Orthorhombic Pt3Pd7 from first principles

The starting structure is a calculated one from the Alexandria database (agm005535817).

r2SCAN: meta-GGA DFT (VASP), gave the structure
PBEsol: plane-wave DFT (VASP), relaxed for itself
PET-OMat-S: machine-learned potential, relaxed for itself

Computing times, on virtual CPUs of a shared Intel Xeon server
Method | k-points | One run
r2SCAN (VASP) | 8×8×8 | not given
r2SCAN (GPAW) | 8×8×8 | 28 min on 8 CPUs
PBEsol (VASP) | 8×8×8 | not given
MN15-L (VASP) | 8×8×8 | not given
PET-OMat-S | n/a | under 1 s on 1 CPU
PBEsol+DMFT (w2dynamics) | 10×10×10 | not given
One run is the wall time to compute the 10-atom cell from scratch, at fixed geometry with those k-points, plus any analysis of its bands, orbitals and charges, which differs between methods. DMFT's k-points and times are for primitive cells, which can have fewer atoms, and one run covers its bands and all the iterations of its loop.

The density of states is a broadened average over interpolated bands, and can be 20% or more from the value at the Fermi level itself.

The crystal is orthorhombic (Amm2). Its primitive cell in fractional coordinates:
a, b, c = 3.906, 3.936, 9.984 Å; α, β, γ = 90°, 101.28°, 90°
Pd 0.0004 0 0.0008
Pd 0.7994 0 0.5987
Pd 0.5997 0 0.1993
Pd 0.3993 0 0.7985
Pd 0.7001 0.5 0.4001
Pd 0.4986 0.5 0.9971
Pd 0.0996 0.5 0.1993
Pt 0.1992 0 0.3983
Pt 0.8997 0.5 0.7995
Pt 0.2997 0.5 0.5995

Property | Method and value
Formation energy (eV/atom) | r2SCAN gives −0.020, PBEsol gives −0.017, PET-OMat-S gives −0.032
Volume per atom (Å³) | r2SCAN gives 15.05, PBEsol gives 14.65, PET-OMat-S gives 15.34
Bulk modulus (GPa) | PET-OMat-S gives 185
Density of states at E_F (states/eV per atom) | r2SCAN gives 1.84, PBEsol gives 1.92

It has no band gap in r2SCAN, and the states at the Fermi level are mainly Pd d and Pt d. Dynamical mean-field theory (PBEsol+DMFT in w2dynamics; U = 5.1 eV and J = 0.7 eV on Pd d) describes the paramagnet at 600 K. Such results depend on U and J. The paramagnet is a Fermi liquid. It has a mass enhancement of 1.1 and no large unscreened d moment.

At 0 K, PET-OMat-S finds no imaginary vibration in a supercell of 40 atoms.